Relaxed structures: Ni2AgTe3

In Ni2AgTe3, one Te atom in 18 was replaced by S or I. All runs used one cell of 36 atoms, in which the atoms and the lattice relaxed.

Ni2AgTe3 (P-3m1), relaxed in r2SCAN:
{"group": "P-3m1", "cell": {"a": 7.627, "c": 5.271}, "sites": [["Ag", "2d", "1/3", "2/3", 0.6894], ["Ni", "1a", 0, 0, 0], ["Ni", "3e", 0, 0.5, 0], ["Te", "6i", 0.1747, 0.3495, 0.2328]]}

Ni2AgTe3 (P-3m1), relaxed in PBEsol:
{"group": "P-3m1", "cell": {"a": 7.541, "c": 5.072}, "sites": [["Ag", "2d", "1/3", "2/3", 0.69], ["Ni", "1a", 0, 0, 0], ["Ni", "3e", 0, 0.5, 0], ["Te", "6i", 0.1743, 0.3486, 0.243]]}

S substituting for Te in Ni2AgTe3 (P-3m1), 1 in 18, relaxed in r2SCAN:
36
Lattice="3.9046 -6.5344 -5.2897 -7.4476 0.0974 -5.1436 3.8372 6.6124 -5.4429" pbc="T T T"
Te 0.224 -2.149 -11.84
Te -1.74 1.327 -11.786
S 2.075 1.197 -11.512
Ni 3.822 0.178 -10.673
Ni 2.07 3.22 -10.676
Ni -1.638 -3.139 -10.529
Ni -3.531 0.157 -10.519
Ni 0.294 0.178 -10.544
Ni -1.712 3.461 -10.538
Te 5.719 -0.982 -9.543
Te -1.677 -0.972 -9.36
Te 2.201 -1.098 -9.29
Te 0.165 2.472 -9.272
Te -1.626 5.626 -9.328
Te -3.494 -4.11 -9.193
Ag 4.015 2.313 -9.007
Ag 0.245 -4.276 -8.921
Ag -3.595 2.36 -8.899
Ag 3.89 -2.159 -6.98
Ag 0.023 4.485 -6.978
Ag -3.675 -2.181 -6.828
Te 3.837 4.321 -6.663
Te 1.826 -5.38 -6.561
Te -1.907 1.199 -6.551
Te 2.065 1.176 -6.559
Te 0.091 -2.355 -6.548
Te -5.517 1.228 -6.414
Ni 0.105 0.013 -5.354
Ni 1.943 3.35 -5.384
Ni 3.873 -6.51 -5.309
Ni 2.028 -3.259 -5.305
Ni -1.812 3.342 -5.31
Ni -3.68 0.057 -5.247
Te -1.826 -1.155 -4.144
Te 2.126 -1.105 -4.102
Te 0.087 2.323 -4.104

S substituting for Te in Ni2AgTe3 (P-3m1), 1 in 18, relaxed in PBEsol:
36
Lattice="3.8178 -6.4713 -5.0914 -7.4074 0.0648 -5.0043 3.7684 6.5152 -5.1857" pbc="T T T"
Te 0.137 -2.159 -11.459
Te -1.795 1.265 -11.394
S 1.961 1.133 -11.114
Ni 3.7 0.156 -10.266
Ni 1.985 3.128 -10.271
Ni -1.701 -3.15 -10.157
Ni 0.205 0.129 -10.157
Ni -3.574 0.103 -10.144
Ni -1.761 3.381 -10.138
Te 5.56 -1.002 -9.089
Te -1.747 -1.014 -8.957
Te 2.086 -1.115 -8.897
Te 0.091 2.386 -8.875
Te -1.692 5.526 -8.916
Te -3.536 -4.127 -8.838
Ag 0.15 -4.273 -8.61
Ag 3.901 2.247 -8.631
Ag -3.644 2.273 -8.58
Ag 3.835 -2.14 -6.71
Ag 0.027 4.427 -6.707
Ag -3.653 -2.156 -6.61
Te 1.779 -5.338 -6.386
Te 0.066 -2.332 -6.359
Te -1.905 1.155 -6.355
Te 3.768 4.26 -6.409
Te 2.01 1.146 -6.347
Te -5.486 1.187 -6.271
Ni 3.782 -6.445 -5.111
Ni 1.982 -3.243 -5.109
Ni -3.678 0.029 -5.073
Ni 0.065 -0.015 -5.141
Ni -1.823 3.287 -5.124
Ni 1.887 3.292 -5.148
Te -1.86 -1.188 -3.937
Te 2.054 -1.119 -3.883
Te 0.042 2.264 -3.891

I substituting for Te in Ni2AgTe3 (P-3m1), 1 in 18, relaxed in r2SCAN:
36
Lattice="3.8541 -6.567 -5.3393 -7.5445 0.0402 -5.2689 3.8295 6.6047 -5.4063" pbc="T T T"
I 2.051 1.18 -12.008
Te 0.1 -2.231 -11.898
Te -1.887 1.193 -11.873
Ni -1.801 -3.22 -10.651
Ni 3.875 0.028 -10.724
Ni -1.825 3.34 -10.655
Ni 1.956 3.331 -10.717
Ni -3.693 0.053 -10.62
Ni 0.098 0.051 -10.614
Te 5.715 -1.069 -9.526
Te -1.743 5.507 -9.481
Te -3.698 -4.195 -9.389
Te -1.858 -1.079 -9.424
Te 0.072 2.401 -9.351
Te 2.13 -1.139 -9.349
Ag 0.16 -4.307 -9.056
Ag 3.892 2.243 -9.047
Ag -3.711 2.257 -8.981
Ag -3.806 -2.176 -6.951
Ag 3.816 -2.171 -7.01
Ag 0.043 4.376 -7.019
Te 3.828 4.281 -6.656
Te 1.856 -5.431 -6.597
Te 0.028 -2.263 -6.562
Te -1.952 1.184 -6.576
Te 2.038 1.164 -6.581
Te -5.563 1.199 -6.545
Ni 1.941 3.321 -5.365
Ni 1.925 -3.284 -5.342
Ni -3.748 0.029 -5.32
Ni 0.053 0.025 -5.34
Ni -1.842 3.331 -5.338
Te -1.919 -1.13 -4.117
Te 2.059 -1.146 -4.089
Te 0.054 2.307 -4.112
Ni 0.003 0.01 -0.038

I substituting for Te in Ni2AgTe3 (P-3m1), 1 in 18, relaxed in PBEsol:
36
Lattice="3.7908 -6.5118 -5.1266 -7.4906 0.0248 -5.0911 3.7685 6.5227 -5.157" pbc="T T T"
Te 0.055 -2.234 -11.485
I 1.987 1.14 -11.546
Te -1.909 1.154 -11.465
Ni 3.783 0.01 -10.272
Ni 1.896 3.257 -10.268
Ni -1.823 -3.217 -10.236
Ni -3.702 0.028 -10.218
Ni 0.056 0.024 -10.199
Ni -1.848 3.276 -10.238
Te 5.595 -1.094 -9.056
Te -3.714 -4.188 -8.999
Te -1.897 -1.099 -8.998
Te -1.778 5.413 -9.046
Te 2.044 -1.15 -8.932
Te 0.019 2.329 -8.936
Ag 0.108 -4.292 -8.696
Ag 3.805 2.188 -8.662
Ag -3.723 2.205 -8.635
Ag -3.761 -2.162 -6.696
Ag 3.779 -2.166 -6.719
Ag 0.031 4.351 -6.733
Te 1.817 -5.387 -6.388
Te 0.007 -2.25 -6.359
Te 1.995 1.145 -6.365
Te -5.523 1.171 -6.353
Te -1.946 1.154 -6.361
Te 3.77 4.236 -6.407
Ni 1.882 -3.262 -5.136
Ni -3.734 0.012 -5.116
Ni 0.026 0.009 -5.124
Ni -1.839 3.289 -5.135
Ni 1.897 3.275 -5.134
Te -1.935 -1.145 -3.898
Te 2.002 -1.142 -3.883
Te 0.026 2.266 -3.894
Ni -0.002 0.009 -0.029
